Fe3CoP4O16 (Pm)

The starting structure is Materials Project mp-774667.

VASP relaxed the atoms and the lattice in PBE+U, with PBE PAW potentials (O, P, Fe_pv, Co), a 520 eV cutoff, Gaussian smearing of 0.05 eV, U = 5.3 eV on Fe d, U = 3.32 eV on Co d and 5×4×2 k-points along the computed cell's own vectors. r2SCAN was run once at that geometry, with no U, from the same starting spins. The spins are collinear and spin–orbit coupling is left out, so no moment has an orbital part. An atom's moment is the part within a sphere round it, so the atoms' moments needn't add up to the cell's. In a test, such moments on V to Ni lay typically 0.2 to 0.4 μB from measured ordered moments. In a test, a search of spin orders like the one below ended with antiparallel spins for three in four known antiferromagnets, and with parallel ones for seven in eight ferromagnets.

Computing times, on virtual CPUs of a shared Intel Xeon server
Method | k-points | Work | Runs | Total CPU time
PBE+U (VASP) | 5×4×2 | 1 cell of 24 atoms, relaxed | 18 | 11 h
r2SCAN (VASP) | 5×4×2 | 1 cell of 24 atoms, fixed geometry | 1 | 82 min
A total includes any relaxation, mostly from another method's geometry, and further runs for band edges, spin states, other properties or references, whose cells and meshes can differ.

The PBE+U formation energy is against the pure elements, each relaxed by the same method but with no U on Fe or Co. It includes the fitted corrections of Wang et al. (2021) that the Materials Project uses: −0.687 eV for each O, −2.256 eV for each Fe and −1.638 eV for each Co. In a test on known compounds, such values lay typically 0.05 eV per atom from measured enthalpies, and over 0.18 in one case of ten. It doesn't show whether the crystal is stable against other compounds.

The crystal is monoclinic (Pm). Its 24-atom cell in POSCAR format:
Fe3CoP4O16
1.0
4.871 0 -0.0184
0 5.9145 0
-0.0591 0 9.8993
O P Fe Co
16 4 3 1
Direct
0.8446 0.5 0.5555
0.75 0.2971 0.3314
0.75 0.7029 0.3314
0.7824 0 0.619
0.7217 0 0.1268
0.7427 0.2969 0.8295
0.7427 0.7031 0.8295
0.657 0.5 0.0554
0.3579 0 0.9468
0.2624 0.7958 0.1703
0.2624 0.2042 0.1703
0.2867 0.5 0.8777
0.2101 0.5 0.3794
0.2413 0.7975 0.6675
0.2413 0.2025 0.6675
0.1452 0 0.4412
0.9015 0.5 0.4034
0.5959 0.5 0.9042
0.4086 0 0.0993
0.0903 0 0.5943
0.5435 0 0.7737
0.4584 0.5 0.2278
0.0402 0.5 0.7247
0.963 0 0.2733

Spin moments in μB, in the same order of atoms:
PBE+U: −0.08 0.00 0.00 0.09 −0.18 0.01 0.01 0.06 0.05 0.00 0.00 −0.09 0.09 −0.01 −0.01 −0.15 0.00 0.00 0.01 0.00 4.33 4.33 −4.33 −3.11
r2SCAN: −0.11 0.02 0.02 0.11 −0.20 0.01 0.01 0.08 0.08 0.01 0.01 −0.12 0.12 −0.01 −0.01 −0.16 0.00 0.00 0.01 0.00 4.15 4.16 −4.15 −3.06

Net spin moment of the 24-atom cell: PBE+U gives 1.00 μB, r2SCAN gives 1.00 μB
Formation energy: PBE+U gives −2.268 eV/atom
Volume: PBE+U gives 11.88 Å³ per atom

In PBE+U the state given has antiparallel spins that don't cancel, and a gap at the computed k-points. Its spins started with sizes of 5 μB on Fe and 4 μB on Co. The crystal was first relaxed from a start with parallel spins, and two other patterns of signs were then tried at that geometry. The lower lay 48 meV per atom of Co or Fe below the first state, so it was relaxed in its turn and is the one given. The first had parallel spins, with a net moment of 19.00 μB for this cell. An order that wasn't tried may lie lower. The same was done from low starting moments on Co, which ended 33 meV per atom higher, with no moment on Co. The relaxation kept the symmetry of the atoms and their starting spins. Any distortions of under 0.02 Å were then averaged out.